Relaxed structures: Ti3Co4Al5

In Ti3Co4Al5, one Ti atom in 6 (site 3 of 3) was replaced by Mg, Mn or Hf. All runs used one cell of 24 atoms, in which the atoms and the lattice relaxed.

Mg substituting for Ti (site 3 of 3) in Ti3Co4Al5 (Pm), 1 in 6, relaxed in PBEsol:
24
Lattice="-5.454 -3.5972 -0.0063 -5.454 3.5972 -0.0063 2.7178 0 -8.1322" pbc="T T T"
Al -5.606 0 -8.069
Al -0.149 0 -8.075
Al -4.188 -1.803 -6.808
Co -1.448 -1.796 -6.832
Al -4.188 1.803 -6.808
Co -1.448 1.796 -6.832
Al -8.109 0 -5.503
Al -2.666 0 -5.486
Ti -5.542 0 -5.322
Ti -0.101 0 -5.301
Co -6.755 -1.834 -4.104
Co -6.755 1.834 -4.104
Al -4.126 -1.79 -3.961
Al -4.126 1.79 -3.961
Mg -7.87 0 -2.724
Co -5.269 0 -2.651
Ti -2.338 0 -2.718
Co 0.079 0 -2.667
Co -6.807 -1.833 -1.364
Al -4.138 -1.791 -1.392
Co -6.807 1.833 -1.364
Al -4.138 1.791 -1.392
Ti -0.172 0 -0.163
Ti -5.616 0 -0.135

Mn substituting for Ti (site 3 of 3) in Ti3Co4Al5 (Pm), 1 in 6, spin-polarized, relaxed in PBEsol:
24
Lattice="-5.4531 -3.5218 0.001 -5.4531 3.5218 0.001 2.7283 0 -8.1458" pbc="T T T"
Al -0.111 0 -8.084
Co -1.422 -1.912 -6.839
Al -4.141 -1.768 -6.806
Al -4.141 1.768 -6.806
Co -1.422 1.912 -6.839
Al -2.621 0 -5.468
Al -8.104 0 -5.388
Ti -5.497 0 -5.348
Ti -0.097 0 -5.344
Co -6.777 -1.707 -4.026
Co -6.777 1.707 -4.026
Al -4.119 -1.761 -3.949
Al -4.119 1.761 -3.949
Mn -8.041 0 -2.723
Co -5.444 0 -2.666
Ti -2.325 0 -2.713
Co 0.074 0 -2.666
Al -4.118 -1.752 -1.421
Co -6.826 -1.699 -1.414
Co -6.826 1.699 -1.414
Al -4.118 1.752 -1.421
Ti -0.156 0 -0.163
Ti -5.515 0 -0.061
Al -8.223 0 -0.045

Hf substituting for Ti (site 3 of 3) in Ti3Co4Al5 (Pm), 1 in 6, relaxed in PBEsol:
24
Lattice="-5.4145 -3.6664 -0.0017 -5.4145 3.6664 -0.0017 2.7047 0 -8.1217" pbc="T T T"
Al -0.137 0 -8.057
Al -5.579 0 -8.019
Al -4.149 -1.83 -6.802
Co -1.425 -1.797 -6.8
Al -4.149 1.83 -6.802
Co -1.425 1.797 -6.8
Al -8.063 0 -5.53
Al -2.646 0 -5.48
Ti -5.502 0 -5.331
Ti -0.051 0 -5.321
Co -1.287 -1.777 -4.068
Co -1.287 1.777 -4.068
Al -4.118 -1.802 -3.964
Al -4.118 1.802 -3.964
Hf -7.771 0 -2.73
Ti -2.341 0 -2.718
Co 0.111 0 -2.652
Co -5.257 0 -2.629
Co -6.758 -1.887 -1.382
Al -4.112 -1.817 -1.367
Al -4.112 1.817 -1.367
Co -6.758 1.887 -1.382
Ti -5.583 0 -0.134
Ti -0.146 0 -0.134
